Relaxed structures: MnFeCo3Ni3

In MnFeCo3Ni3, every Co atom was replaced by Pd or Pt. Each began in the structure of MnFeCo3Ni3, and the atoms and the lattice relaxed within its symmetry.

MnFeCo3Ni3 (P-4m2), spin-polarized, relaxed in PBEsol (Quantum ESPRESSO):
{"group": "P-4m2", "cell": {"a": 3.511, "c": 6.906}, "sites": [["Co", "1b", 0.5, 0.5, 0], ["Co", "2g", 0, 0.5, 0.244], ["Fe", "1a", 0, 0, 0], ["Mn", "1d", 0, 0, 0.5], ["Ni", "1c", 0.5, 0.5, 0.5], ["Ni", "2g", 0, 0.5, 0.7513]]}

MnFeCo3Ni3 (P-4m2), spin-polarized, relaxed in vdW-DF2 (SIESTA):
{"group": "P-4m2", "cell": {"a": 3.678, "c": 7.192}, "sites": [["Co", "1b", 0.5, 0.5, 0], ["Co", "2g", 0, 0.5, 0.2405], ["Fe", "1a", 0, 0, 0], ["Mn", "1d", 0, 0, 0.5], ["Ni", "1c", 0.5, 0.5, 0.5], ["Ni", "2g", 0, 0.5, 0.7534]]}

MnFePd3Ni3 (P-4m2), spin-polarized, relaxed in PBEsol (Quantum ESPRESSO):
{"group": "P-4m2", "cell": {"a": 3.675, "c": 7.423}, "sites": [["Fe", "1a", 0, 0, 0], ["Mn", "1d", 0, 0, 0.5], ["Ni", "1c", 0.5, 0.5, 0.5], ["Ni", "2g", 0, 0.5, 0.745], ["Pd", "1b", 0.5, 0.5, 0], ["Pd", "2g", 0, 0.5, 0.2576]]}

MnFePd3Ni3 (P-4m2), spin-polarized, relaxed in vdW-DF2 (SIESTA):
{"group": "P-4m2", "cell": {"a": 3.857, "c": 7.752}, "sites": [["Fe", "1a", 0, 0, 0], ["Mn", "1d", 0, 0, 0.5], ["Ni", "1c", 0.5, 0.5, 0.5], ["Ni", "2g", 0, 0.5, 0.7422], ["Pd", "1b", 0.5, 0.5, 0], ["Pd", "2g", 0, 0.5, 0.2586]]}

MnFePt3Ni3 (P-4m2), spin-polarized, relaxed in PBEsol (Quantum ESPRESSO):
{"group": "P-4m2", "cell": {"a": 3.688, "c": 7.461}, "sites": [["Fe", "1a", 0, 0, 0], ["Mn", "1d", 0, 0, 0.5], ["Ni", "1c", 0.5, 0.5, 0.5], ["Ni", "2g", 0, 0.5, 0.7467], ["Pt", "1b", 0.5, 0.5, 0], ["Pt", "2g", 0, 0.5, 0.2594]]}

MnFePt3Ni3 (P-4m2), spin-polarized, relaxed in vdW-DF2 (SIESTA):
{"group": "P-4m2", "cell": {"a": 3.86, "c": 7.825}, "sites": [["Fe", "1a", 0, 0, 0], ["Mn", "1d", 0, 0, 0.5], ["Ni", "1c", 0.5, 0.5, 0.5], ["Ni", "2g", 0, 0.5, 0.7467], ["Pt", "1b", 0.5, 0.5, 0], ["Pt", "2g", 0, 0.5, 0.2615]]}

MnFePt3Ni3 (P-4m2), held on the lattice of MnFeCo3Ni3, spin-polarized, relaxed in PBEsol (Quantum ESPRESSO):
{"group": "P-4m2", "cell": {"a": 3.511, "c": 6.905}, "sites": [["Fe", "1a", 0, 0, 0], ["Mn", "1d", 0, 0, 0.5], ["Ni", "1c", 0.5, 0.5, 0.5], ["Ni", "2g", 0, 0.5, 0.7407], ["Pt", "1b", 0.5, 0.5, 0], ["Pt", "2g", 0, 0.5, 0.2618]]}

MnFePt3Ni3 (P-4m2), held on the lattice of MnFeCo3Ni3, spin-polarized, relaxed in vdW-DF2 (SIESTA):
{"group": "P-4m2", "cell": {"a": 3.679, "c": 7.19}, "sites": [["Fe", "1a", 0, 0, 0], ["Mn", "1d", 0, 0, 0.5], ["Ni", "1c", 0.5, 0.5, 0.5], ["Ni", "2g", 0, 0.5, 0.7424], ["Pt", "1b", 0.5, 0.5, 0], ["Pt", "2g", 0, 0.5, 0.2617]]}
